Relaxed structures: AlBN2

The amount of In in AlBN2 was varied, by putting it in place of one B atom (site 3 of 3) in cells of 32 and 16 atoms. In each cell the atoms and the lattice relaxed.

In substituting for B (site 3 of 3) in AlBN2 (Imm2), 12.5% In, relaxed in r2SCAN+D3(BJ) (VASP):
32
Lattice="2.7269 -0.0871 -4.7102 2.7153 0.4257 4.6966 -2.0709 -11.7465 -2.9694" pbc="T T T"
In 0.763 -11.192 -6.698
N 0.707 -9.177 -5.993
B 2.107 -8.813 -5.295
Al 1.87 -6.342 -5.002
N 2.007 -8.019 -4.095
N 3.031 -2.671 -3.838
B 1.723 -2.412 -3.103
N 1.461 -0.844 -2.857
Al 0.631 -7.797 -2.814
Al 3.343 -7.477 -2.829
Al 3.168 -4.721 -2.773
Al 0.462 -5.113 -2.58
N 1.931 -6.27 -2.151
N 1.721 -3.476 -1.914
B 1.483 -0.331 -1.458
B 4.285 -0.159 -1.464
N 0.704 -8.891 -1.277
Al 0.358 -3.464 -0.655
N 2.878 -0.14 -0.731
B 1.998 -8.555 -0.59
Al 3.078 -3.264 -0.633
Al 1.925 -6.079 -0.3
N 0.472 -5.154 0.133
N 3.188 -4.888 0.26
N 2.002 -7.758 0.609
N 3.01 -2.156 0.8
B 2.913 -0.607 0.917
B 1.575 -2.166 1.6
N 1.641 -0.581 1.848
N 1.87 -6.021 2.555
N 1.718 -3.223 2.787
N 2.856 0.368 3.775

In substituting for B (site 3 of 3) in AlBN2 (Imm2), 12.5% In, relaxed in rev-vdW-DF2 (VASP):
32
Lattice="2.8154 -0.1572 -4.8106 2.6959 0.3425 4.7423 -1.7446 -11.6201 -2.9819" pbc="T T T"
In 1.143 -11.171 -6.816
N 1.025 -9.127 -6.109
Al 2.239 -6.333 -5.138
N 2.355 -8.032 -4.196
N 2.997 -2.818 -3.836
B 1.694 -2.469 -3.106
Al 0.968 -7.804 -2.902
Al 3.718 -7.527 -2.936
Al 3.585 -4.781 -2.881
N 1.472 -0.872 -2.913
Al 0.896 -5.104 -2.659
N -0.489 -6.345 -2.197
N 2.339 -6.261 -2.212
N 1.637 -3.431 -1.884
N 4.404 -3.291 -1.902
B 1.516 -0.384 -1.495
B 4.345 -0.291 -1.537
N 0.958 -8.841 -1.313
N 2.922 -0.25 -0.777
B -0.376 -8.653 -0.605
B 2.277 -8.578 -0.634
Al 0.292 -3.44 -0.631
Al 3.052 -3.316 -0.645
Al 2.245 -6.101 -0.337
N 0.807 -5.132 0.12
N 3.549 -4.942 0.217
N 2.294 -7.801 0.588
N 2.917 -2.257 0.842
B 2.895 -0.698 0.919
B 1.485 -2.191 1.671
N 1.603 -0.6 1.85
N 2.86 0.228 3.808

In substituting for B (site 3 of 3) in AlBN2 (Imm2), 25% In, relaxed in r2SCAN+D3(BJ) (VASP):
16
Lattice="-2.7915 0.113 -0.0524 -0.0965 -0.3209 -4.9397 1.7862 -11.2296 -3.1208" pbc="T T T"
In 1.631 -11.093 -7.025
N -1.083 -8.882 -6.428
B 0.331 -8.682 -5.647
Al -0.403 -3.658 -5.465
Al 0.466 -6.293 -5.44
N -0.905 -5.379 -4.76
N 0.367 -7.975 -4.414
N -0.241 -3.001 -3.762
Al -0.995 -7.32 -3.206
B -1.683 -2.447 -3.061
Al -0.854 -4.716 -2.95
N -1.614 -0.92 -2.846
N 0.459 -6.125 -2.368
N -1.661 -3.264 -1.739
B -1.607 -0.388 -1.507
N -0.204 -0.164 -0.916

In substituting for B (site 3 of 3) in AlBN2 (Imm2), 25% In, relaxed in rev-vdW-DF2 (VASP):
16
Lattice="-2.8066 0.1134 -0.051 -0.0937 -0.3176 -4.978 1.7965 -11.3026 -3.134" pbc="T T T"
In 1.642 -11.163 -7.07
N -1.089 -8.936 -6.453
B 0.33 -8.739 -5.672
Al 0.466 -6.327 -5.477
Al -0.398 -3.662 -5.512
N -0.913 -5.398 -4.799
N 0.367 -8.028 -4.433
N -0.239 -3.01 -3.788
Al -1.003 -7.383 -3.211
B -1.687 -2.455 -3.088
Al -0.855 -4.747 -2.973
N -1.618 -0.924 -2.864
N 0.46 -6.17 -2.381
N -1.666 -3.274 -1.76
B -1.608 -0.392 -1.516
N -0.197 -0.179 -0.923
